Relaxed structures: SnSi2Ge3

The amount of Al in SnSi2Ge3 was varied, by putting it in place of one Si atom (site 2 of 3) in cells of 36 and 12 atoms. In each cell the atoms and the lattice relaxed.

SnSi2Ge3 (Cm), relaxed in PBEsol (GPAW):
{"group": "Cm", "cell": {"a": 7.02, "b": 12.161, "c": 7.029, "beta": 109.43}, "sites": [["Ge", "2a", 0.1909, 0, 0.1356], ["Ge", "2a", 0.2068, 0.5, 0.6297], ["Ge", "4b", 0.2005, 0.1679, 0.6047], ["Ge", "4b", 0.219, 0.345, 0.1387], ["Si", "2a", 0.3302, 0, 0.4988], ["Si", "2a", 0.3311, 0.5, 0.001], ["Si", "4b", 0.3319, 0.3364, 0.4999], ["Sn", "4b", 0.3302, 0.1682, 0.9994]]}

Al substituting for Si (site 2 of 3) in SnSi2Ge3 (Cm), 8.33% Al, relaxed in PBEsol (GPAW):
36
Lattice="6.0946 6.0841 -2.8769 6.0926 -6.0861 -2.8769 0.0038 0 -11.4996" pbc="T T T"
Ge 10.04 -1.976 -15.724
Si 6.127 -4.03 -14.353
Si 10.177 0.078 -14.374
Ge 8.149 -4.031 -13.091
Ge 8.234 0.173 -12.96
Ge 8.234 3.936 -12.96
Ge 4.134 -4.03 -12.94
Ge 12.074 0.008 -12.856
Ge 3.947 0 -12.847
Si 4.083 -2.053 -11.497
Sn 8.122 -1.979 -11.502
Si 4.087 2.055 -11.507
Si 8.134 2.055 -11.507
Ge 6.133 2.055 -10.086
Ge 5.981 -1.984 -9.979
Si 6.07 -4.03 -8.622
Sn 2.029 0.004 -8.625
Sn 10.139 -0.013 -8.62
Si 6.12 0.051 -8.635
Si 6.121 4.059 -8.635
Ge 4.038 -4.03 -7.32
Ge 8.114 -4.031 -7.207
Ge 4.191 0.176 -7.205
Ge 4.191 3.934 -7.205
Ge 8.006 -0.023 -7.108
Ge 8.007 4.132 -7.108
Si 8.119 -2.049 -5.764
Sn 4.045 -1.963 -5.743
Si 4.03 2.055 -5.741
Al 8.154 2.055 -5.748
Ge 6.036 2.055 -4.475
Ge 6.201 -5.914 -4.31
Ge 6.202 -2.146 -4.31
Sn 6.063 0.021 -2.88
Si 2.026 0.074 -2.887
Sn 6.063 4.089 -2.88

Al substituting for Si (site 2 of 3) in SnSi2Ge3 (Cm), 25% Al, relaxed in PBEsol (GPAW):
12
Lattice="4.1216 -0.0007 5.7398 -2.0598 6.1058 -2.8699 -4.0902 0.0007 5.7174" pbc="T T T"
Si 0.002 2.063 0.047
Sn -0.037 6.104 0.014
Ge -1.998 2.063 1.432
Ge -2.199 6.066 1.506
Si -2.018 0.076 2.847
Si -2.017 4.05 2.847
Sn 2.024 4.127 2.884
Ge -3.977 3.938 4.256
Ge -0.138 4.166 4.375
Al 0.07 2.063 5.723
Ge -2.051 2.063 6.999
Ge 0.144 0.189 9.996
